Trigonal NiAuAl4 from first principles

NiAuAl4 was modelled from NiCuAl4 (P3m1; itself made from Al by substitution) by replacing Cu by Au.

The geometry is from r2SCAN (VASP, 500 eV cutoff) under symmetry constraints. Single-point runs followed with the hybrid HSE06 (VASP). Values from the machine-learned potential PET-OMat-S follow a separate relaxation.

Computing times, on virtual CPUs of a shared Intel Xeon server
Method | k-points | One run
r2SCAN (VASP) | 15×15×3 | not given
MS-B86bl (VASP) | 15×15×3 | not given
SCAN (GPAW) | 15×15×3 | 2.2 min on 6 CPUs
HSE06 (VASP) | 16×16×4 | not given
PET-OMat-S | n/a | under 1 s on 1 CPU
One run is the wall time to compute the 6-atom cell from scratch, at fixed geometry with those k-points, plus any analysis of its bands, orbitals and charges, which differs between methods. HSE06 (VASP) takes its exact exchange from every second k-point along each axis.

The properties listed below are for a state with no moment on Ni. Optical values are for the mean permittivity over polarisations, from direct transitions, broadened by 0.1 eV or more, and lack excitons, local fields and phonons. They have a k-mesh of their own (24×24×6), which can leave them a few per cent off. Free electrons have Gaussian fillings of 0.2 eV here, and an assumed damping of 0.1 eV. In tests on known metals, the reflectance of orange or red light was typically 5 points off, but up to 30 in coloured ones such as copper and gold. In tests on known crystals, the index and extinction at 193 nm were typically 0.1 off, and at times 0.6. HSE06 tends to make a metal's bands too wide and its moments too large, so a GGA is often nearer to measurement. The density of states is a broadened average over interpolated bands, and can be 20% or more from the value at the Fermi level itself.

The crystal is trigonal (P3m1). Its primitive cell in extended XYZ format, in Å:
6
Lattice="1.435 0 2.4854 -2.8699 0 0 0 -12.5497 0" pbc="T T T"
Al 0 -12.26 0
Al -1.435 -1.976 0.828
Al 0 -4.205 1.657
Al -1.435 -8.634 0.828
Ni 0 -10.449 1.657
Au 0 -6.401 0

Property | Method and value
Formation energy (eV/atom) | r2SCAN gives −0.212, PET-OMat-S gives −0.216
Volume per atom (Å³) | r2SCAN gives 14.92, PET-OMat-S gives 15.36
Reflectance at 589 nm (%) | r2SCAN gives 70.3
Refractive index at 589 nm | r2SCAN gives 2.61
Extinction coefficient at 193 nm | r2SCAN gives 2.13
Bulk modulus (GPa) | PET-OMat-S gives 107
Density of states at E_F (states/eV per atom) | r2SCAN gives 0.33, HSE06 gives 0.21

It has no band gap in r2SCAN. It has none in HSE06 either. With 21×21×4 k-points in place of 15×15×3, r2SCAN gives a density of states at E_F of 0.30 states/eV per atom.

At 0 K, PET-OMat-S finds no imaginary vibration in a supercell of 24 atoms.